Relaxed structures: LaAuS2

One point defect at a time was put into LaAuS2: La vacancy; S interstitial; Cu interstitial. The perfect cell has 32 atoms. Its lattice was held, and the atoms relaxed.

LaAuS2 (Pbcm), relaxed in r2SCAN+D3(BJ)-ATM:
{"group": "Pbcm", "cell": {"a": 6.286, "b": 7.363, "c": 7.835}, "sites": [["Au", "4c", 0.497, 0.25, 0], ["La", "4d", 0.1609, 0.0373, 0.75], ["S", "4c", 0.0784, 0.75, 0], ["S", "4d", 0.3902, 0.0941, 0.25]]}

A neutral La vacancy in LaAuS2 (Pbcm), 32-atom cell, relaxed in r2SCAN:
31
Lattice="6.3436 7.3918 0.01 6.3436 -7.3918 0.01 6.356 0 -7.8568" pbc="T T T"
S 13.21 -1.856 -7.81
Au 9.349 -1.735 -7.764
Au 9.096 1.753 -7.754
S 12.248 1.856 -7.802
S 9.015 -4.453 -5.886
La 11.919 -3.605 -5.881
S 10.151 -0.706 -5.884
S 16.495 -0.715 -5.874
La 13.745 0.285 -5.878
S 8.859 3.089 -5.886
La 11.743 4.038 -5.882
Au 9.343 -1.735 -4.007
Au 9.09 1.753 -4.017
S 12.242 1.856 -3.96
Au 9.684 -5.514 -3.883
S 13.203 -1.856 -3.948
Au 9.632 5.531 -3.898
S 6.867 -1.893 -3.828
S 5.868 1.817 -3.827
La 7.345 -3.968 -1.984
S 10.145 -2.903 -2.041
La 11.728 -0.269 -2.009
S 2.54 0.695 -1.986
La 5.384 -0.269 -1.897
S 8.883 0.695 -1.929
La 7.345 3.424 -1.927
S 10.145 4.489 -1.861
S 5.862 -5.574 -0.088
S 6.862 5.498 -0.083
Au 9.626 -1.861 -0.005
Au 9.678 1.878 -0.02

A neutral La vacancy in LaAuS2 (Pbcm), 32-atom cell, relaxed in PBEsol:
31
Lattice="6.1359 7.2731 0.0097 6.1359 -7.2731 0.0097 6.1482 0 -7.7952" pbc="T T T"
S 12.806 -1.819 -7.761
S 11.731 1.835 -7.755
Au 9.134 -1.756 -7.734
Au 8.965 1.735 -7.712
S 8.586 -4.335 -5.84
La 11.452 -3.525 -5.836
S 9.952 -0.73 -5.838
S 15.982 -0.652 -5.828
La 13.226 0.278 -5.833
S 8.603 3.06 -5.84
La 11.395 4.032 -5.836
Au 8.959 1.735 -3.967
Au 9.278 -5.446 -3.861
Au 9.128 -1.756 -3.944
S 12.8 -1.819 -3.906
S 11.725 1.835 -3.915
Au 9.247 5.447 -3.88
S 6.664 -1.846 -3.8
S 5.681 1.801 -3.838
La 7.088 -3.896 -1.952
S 9.898 -2.911 -1.98
S 2.378 0.648 -1.959
La 5.206 -0.255 -1.93
La 11.342 -0.255 -1.946
S 8.514 0.648 -1.926
La 7.088 3.377 -1.928
S 9.898 4.362 -1.891
S 6.658 5.427 -0.082
S 5.675 -5.472 -0.047
Au 9.241 -1.826 0.007
Au 9.272 1.828 -0.012

A neutral La vacancy in LaAuS2 (Pbcm), 32-atom cell, relaxed in r2SCAN+D3(BJ)-ATM:
31
Lattice="6.2859 7.3631 0.0099 6.2859 -7.3631 0.0099 6.2982 0 -7.8254" pbc="T T T"
S 13.106 -1.846 -7.784
S 12.096 1.854 -7.776
Au 9.31 -1.732 -7.735
Au 9.008 1.731 -7.721
S 8.898 -4.412 -5.862
La 11.797 -3.576 -5.858
S 10.108 -0.683 -5.861
S 16.351 -0.693 -5.851
La 13.595 0.291 -5.855
S 8.773 3.082 -5.863
La 11.647 4.044 -5.858
Au 9.304 -1.732 -3.988
Au 9.002 1.731 -4.003
Au 9.567 -5.496 -3.87
S 13.1 -1.846 -3.927
S 12.09 1.854 -3.939
Au 9.537 5.508 -3.883
S 6.824 -1.876 -3.823
S 5.822 1.806 -3.833
La 7.268 -3.95 -1.978
S 10.081 -2.917 -2.025
La 11.629 -0.269 -1.984
S 2.491 0.671 -1.982
La 5.343 -0.269 -1.907
S 8.776 0.671 -1.918
La 7.268 3.413 -1.917
S 10.081 4.446 -1.861
S 5.816 -5.557 -0.067
S 6.818 5.487 -0.073
Au 9.531 -1.855 -0.004
Au 9.561 1.867 -0.017

A neutral S interstitial in LaAuS2 (Pbcm), 32-atom cell, relaxed in r2SCAN:
33
Lattice="6.3436 7.3918 0.01 6.3436 -7.3918 0.01 6.356 0 -7.8568" pbc="T T T"
S 12.226 -5.484 -7.826
Au 9.667 -1.881 -7.815
S 13.139 -1.811 -7.834
Au 15.774 1.825 -7.797
Au 9.495 1.926 -7.822
S 10.969 6.451 -6.535
S 8.748 -4.332 -5.919
La 11.635 -3.475 -5.853
S 10.209 -0.669 -5.862
La 7.423 0.279 -5.93
La 11.799 3.809 -5.884
La 13.611 0.218 -5.832
S 8.916 3.08 -5.847
S 16.283 -0.29 -4.839
S 6.821 -1.846 -3.955
S 5.93 1.879 -3.953
Au 9.6 -1.854 -3.912
S 13.069 -1.903 -3.882
S 12.188 1.789 -3.85
Au 9.506 1.881 -3.89
Au 9.286 -5.32 -3.845
Au 9.16 5.233 -3.59
La 5.201 -0.286 -2.121
La 7.297 -3.909 -1.924
S 10.214 -2.98 -1.936
La 11.648 -0.292 -1.866
S 8.857 0.691 -1.946
S 2.452 0.794 -1.909
La 7.305 3.315 -1.915
S 10.356 4.271 -1.816
S 6.938 5.478 -0.062
Au 9.166 -1.787 -0.018
S 5.809 1.74 -0.009

A neutral S interstitial in LaAuS2 (Pbcm), 32-atom cell, relaxed in PBEsol:
33
Lattice="6.1359 7.2731 0.0097 6.1359 -7.2731 0.0097 6.1482 0 -7.7952" pbc="T T T"
S 11.819 -5.405 -7.778
S 12.733 -1.758 -7.781
S 11.741 1.712 -7.783
Au 15.344 1.795 -7.772
Au 9.224 -1.786 -7.742
S 10.635 6.456 -6.41
S 8.385 -4.297 -5.901
La 7.203 0.283 -5.864
S 8.47 3.015 -5.857
La 11.253 -3.395 -5.835
S 9.974 -0.669 -5.783
La 13.181 0.226 -5.78
La 11.359 3.784 -5.848
S 9.607 6.865 -4.649
Au 9.143 -5.206 -3.851
S 6.616 -1.812 -3.925
Au 9.17 -1.843 -3.871
S 5.67 1.872 -3.912
Au 9.22 1.899 -3.865
S 12.667 -1.88 -3.834
S 11.768 1.805 -3.841
Au 8.988 4.798 -3.718
La 5.012 -0.279 -2.075
S 8.464 0.69 -1.958
La 7.081 -3.832 -1.913
S 9.954 -2.94 -1.908
La 11.266 -0.246 -1.907
S 2.274 0.782 -1.935
La 7.016 3.3 -1.862
S 10.08 4.193 -1.708
Au 8.967 -1.734 -0.025
Au 3.101 1.864 0.001
S 6.684 5.448 -0.041

A neutral S interstitial in LaAuS2 (Pbcm), 32-atom cell, relaxed in r2SCAN+D3(BJ)-ATM:
33
Lattice="6.2859 7.3631 0.0099 6.2859 -7.3631 0.0099 6.2982 0 -7.8254" pbc="T T T"
S 12.11 -5.461 -7.796
Au 9.558 -1.859 -7.777
S 13.031 -1.795 -7.805
Au 15.63 1.816 -7.773
Au 9.416 1.91 -7.803
S 10.885 6.461 -6.501
S 8.65 -4.315 -5.898
La 7.363 0.288 -5.902
La 11.672 3.816 -5.858
La 11.536 -3.451 -5.833
S 10.149 -0.656 -5.827
La 13.475 0.23 -5.811
S 8.785 3.078 -5.845
S 16.128 -0.327 -4.796
S 12.972 -1.895 -3.861
S 6.776 -1.836 -3.938
Au 9.499 -1.847 -3.889
S 5.848 1.873 -3.937
Au 9.406 1.902 -3.879
Au 9.214 -5.31 -3.835
S 12.059 1.798 -3.839
Au 9.139 5.116 -3.603
La 5.153 -0.291 -2.105
S 8.748 0.686 -1.95
La 7.234 -3.893 -1.916
S 10.158 -2.983 -1.927
La 11.551 -0.28 -1.87
S 2.396 0.769 -1.908
La 7.209 3.311 -1.901
S 10.297 4.232 -1.772
S 6.883 5.47 -0.057
Au 9.114 -1.784 -0.029
S 5.735 1.739 -0.005

A neutral Cu interstitial in LaAuS2 (Pbcm), 32-atom cell, spin-polarized, relaxed in r2SCAN:
33
Lattice="6.3436 7.3918 0.01 6.3436 -7.3918 0.01 6.356 0 -7.8568" pbc="T T T"
S 12.172 -5.519 -7.832
Au 15.795 1.888 -7.822
S 13.175 -1.884 -7.734
S 8.718 -4.363 -5.886
La 11.464 -3.416 -5.882
Cu 14.458 -2.516 -5.877
S 16.448 -0.668 -5.874
S 10.184 -0.625 -5.884
La 7.347 0.302 -5.889
La 13.594 0.407 -5.879
S 9.007 2.852 -5.886
La 11.788 3.993 -5.881
S 13.169 -1.884 -4.025
Au 9.445 -5.504 -3.938
S 6.871 -1.812 -3.9
Au 9.536 -1.741 -3.888
S 5.822 1.873 -3.94
S 12.182 1.905 -3.869
Au 9.777 5.533 -3.865
Au 9.473 1.789 -3.824
S 10.226 -3.011 -2.012
La 11.737 -0.236 -1.971
S 2.493 0.644 -2.037
La 7.364 3.439 -1.983
La 7.364 -3.953 -1.927
La 5.394 -0.236 -1.935
S 8.837 0.644 -1.878
S 10.226 4.381 -1.889
Au 3.123 1.789 -0.09
Au 9.771 -1.859 -0.038
Au 3.186 -1.741 -0.026
S 5.832 1.905 -0.036
S 6.864 5.579 -0.011

A neutral Cu interstitial in LaAuS2 (Pbcm), 32-atom cell, spin-polarized, relaxed in PBEsol:
33
Lattice="6.1359 7.2731 0.0097 6.1359 -7.2731 0.0097 6.1482 0 -7.7952" pbc="T T T"
S 11.77 -5.42 -7.776
Au 15.364 1.837 -7.756
S 12.762 -1.842 -7.691
S 8.376 -4.304 -5.84
La 11.088 -3.369 -5.836
Cu 13.999 -2.467 -5.832
S 15.993 -0.652 -5.828
S 9.934 -0.607 -5.838
La 7.083 0.255 -5.842
La 13.15 0.389 -5.833
S 8.601 2.75 -5.84
La 11.347 3.909 -5.836
S 12.757 -1.842 -3.976
Au 9.222 -5.436 -3.912
S 6.637 -1.799 -3.876
Au 9.155 -1.701 -3.864
S 5.627 1.853 -3.904
Au 9.239 1.725 -3.795
S 11.776 1.888 -3.839
Au 9.389 5.463 -3.805
S 9.98 -2.947 -2.016
La 11.361 -0.211 -1.955
S 2.305 0.643 -2.022
La 7.143 3.406 -1.959
La 7.143 -3.868 -1.921
La 5.225 -0.211 -1.921
S 8.44 0.643 -1.863
S 9.98 4.326 -1.855
Au 9.384 -1.811 -0.068
Au 3.097 1.725 -0.088
Au 3.013 -1.701 -0.02
S 5.634 1.888 -0.036
S 6.631 5.474 -0.005

A neutral Cu interstitial in LaAuS2 (Pbcm), 32-atom cell, spin-polarized, relaxed in r2SCAN+D3(BJ)-ATM:
33
Lattice="6.2859 7.3631 0.0099 6.2859 -7.3631 0.0099 6.2982 0 -7.8254" pbc="T T T"
S 12.052 -5.495 -7.799
Au 15.661 1.877 -7.788
S 13.064 -1.872 -7.71
S 8.618 -4.336 -5.863
La 11.362 -3.402 -5.859
Cu 14.334 -2.498 -5.854
S 16.326 -0.654 -5.851
S 10.121 -0.61 -5.861
La 7.272 0.294 -5.865
La 13.463 0.406 -5.855
S 8.899 2.833 -5.862
La 11.676 3.976 -5.858
S 13.058 -1.872 -4.002
Au 9.369 -5.486 -3.925
S 6.815 -1.808 -3.885
Au 9.447 -1.731 -3.872
S 5.76 1.868 -3.926
S 12.06 1.901 -3.853
Au 9.389 1.772 -3.804
Au 9.685 5.514 -3.844
S 10.159 -3.008 -2.007
La 11.639 -0.232 -1.963
S 2.436 0.631 -2.034
La 7.294 3.428 -1.973
La 7.294 -3.935 -1.921
La 5.353 -0.232 -1.927
S 8.722 0.631 -1.866
S 10.159 4.355 -1.879
Au 3.097 1.772 -0.094
Au 9.679 -1.849 -0.043
Au 3.155 -1.731 -0.026
S 5.768 1.901 -0.036
S 6.809 5.555 -0.011
